Computed properties of In5PSb4 (Imm2)

The starting structure is that of InSb (F-43m), with 1/5 of the Sb replaced by P in one ordered arrangement.

The geometry is from r2SCAN (our DFT code, 500 eV cutoff) under symmetry constraints. Single-point runs followed with the hybrid HSE06 (VASP).

Computing times, on virtual CPUs of a shared AMD EPYC server
Method | k-points | One run
r2SCAN (our DFT code) | 5×5×5 | 2.6 min on 1 CPU
MS-PBEl (VASP) | 5×5×5 | not given
Hartree-Fock (VASP) | 3×3×3 | not given
HSE06 (VASP) | 3×3×3 | not given
One run is the wall time to compute the 10-atom cell from scratch, at fixed geometry with those k-points, plus any analysis of its bands, orbitals and charges, which differs between methods.

Spin-orbit coupling is left out of the properties listed below, though the crystal holds Sb. The formation energy's elemental references include orthorhombic P. For the thermal conductivity, force constants were fitted to randomly displaced supercells, with k-meshes of their own, for the phonons' Boltzmann equation with three-phonon, four-phonon and isotope scattering. The crystal is perfect, ordered and at its 0 K volume, and conduction and scattering by electrons are left out. With r2SCAN or PBEsol, half of about 90 measured crystals came within a fifth and nine in ten within a factor of 2, not counting the softest and most anharmonic, for which no value is given. Where a gap was too narrow for Born charges, long-range dipole forces are left out, which in tests changed a value by up to about 10%. A random alloy can conduct several times less than an ordered one, and tens of times less if its masses differ widely. A learned potential lacks long-range dipole forces, and is typically 10 to 25% from DFT.

Property | r2SCAN | HSE06
Band gap (eV) | 0.00 | 0.24
Formation energy (eV/atom) | −0.246 | n/a
Volume per atom (Å³) | 33.13 | n/a
Mean lattice thermal conductivity at 300 K (W/(m K)) | 9.7 | n/a

It has no band gap in r2SCAN. Hartree-Fock typically makes a semiconductor's gap 5.9 eV too wide. Hartree-Fock in the program VASP disagrees on the band gap, giving 5.29 eV. PBEsol in our DFT code disagrees on the formation energy, giving −0.079 eV/atom. mBJ in the program VASP has no result, as it failed a test of convergence.

At 0 K, r2SCAN finds no imaginary vibration at the zone centre.

The crystal is orthorhombic (Imm2). Its primitive cell in fractional coordinates:
a, b, c = 4.55, 6.401, 12.033 Å; α, β, γ = 74.57°, 100.9°, 90°
P 0.5 0.7508 0
In 0.4095 0.5993 0.819
In 0.7992 0.2103 0.5984
In 0.2008 0.8087 0.4016
In 0.5905 0.4183 0.181
In 0 0.9648 0
Sb 0.096 0.152 0.1921
Sb 0.904 0.344 0.8079
Sb 0.3045 0.9463 0.609
Sb 0.6955 0.5553 0.391